Relaxed structures: HfZr2CN2

A uniaxial stress strained HfZr2CN2 along [0001]. Positive strain is tensile. The atoms and the rest of the lattice relaxed, so that the only stress is the imposed one.

HfZr2CN2 (P3m1), -2.4% uniaxial strain along [0001], relaxed in PBEsol (VASP):
{"group": "P3m1", "cell": {"a": 3.258, "c": 7.721}, "sites": [["C", "1b", "1/3", "2/3", 0.329], ["Hf", "1c", "2/3", "1/3", 0.1675], ["N", "1a", 0, 0, 0.9996], ["N", "1c", "2/3", "1/3", 0.6716], ["Zr", "1a", 0, 0, 0.4992], ["Zr", "1b", "1/3", "2/3", 0.8329]]}

HfZr2CN2 (P3m1), -1.2% uniaxial strain along [0001], relaxed in PBEsol (VASP):
{"group": "P3m1", "cell": {"a": 3.248, "c": 7.816}, "sites": [["C", "1b", "1/3", "2/3", 0.329], ["Hf", "1c", "2/3", "1/3", 0.1678], ["N", "1a", 0, 0, 0.9999], ["N", "1c", "2/3", "1/3", 0.6714], ["Zr", "1a", 0, 0, 0.499], ["Zr", "1b", "1/3", "2/3", 0.8329]]}

HfZr2CN2 (P3m1), +1.2% uniaxial strain along [0001], relaxed in PBEsol (VASP):
{"group": "P3m1", "cell": {"a": 3.228, "c": 8.006}, "sites": [["C", "1b", "1/3", "2/3", 0.3288], ["Hf", "1c", "2/3", "1/3", 0.1682], ["N", "1a", 0, 0, 0.0006], ["N", "1c", "2/3", "1/3", 0.671], ["Zr", "1a", 0, 0, 0.4986], ["Zr", "1b", "1/3", "2/3", 0.8328]]}

HfZr2CN2 (P3m1), +2.4% uniaxial strain along [0001], relaxed in PBEsol (VASP):
{"group": "P3m1", "cell": {"a": 3.218, "c": 8.101}, "sites": [["C", "1b", "1/3", "2/3", 0.3288], ["Hf", "1c", "2/3", "1/3", 0.1684], ["N", "1a", 0, 0, 0.0009], ["N", "1c", "2/3", "1/3", 0.6708], ["Zr", "1a", 0, 0, 0.4984], ["Zr", "1b", "1/3", "2/3", 0.8328]]}

HfZr2CN2 (P3m1), +2.4% uniaxial strain along [0001], other dimensions held, relaxed in PBEsol (VASP):
{"group": "P3m1", "cell": {"a": 3.238, "c": 8.101}, "sites": [["C", "1b", "1/3", "2/3", 0.3287], ["Hf", "1c", "2/3", "1/3", 0.1686], ["N", "1a", 0, 0, 0.0007], ["N", "1c", "2/3", "1/3", 0.6711], ["Zr", "1a", 0, 0, 0.4983], ["Zr", "1b", "1/3", "2/3", 0.8327]]}
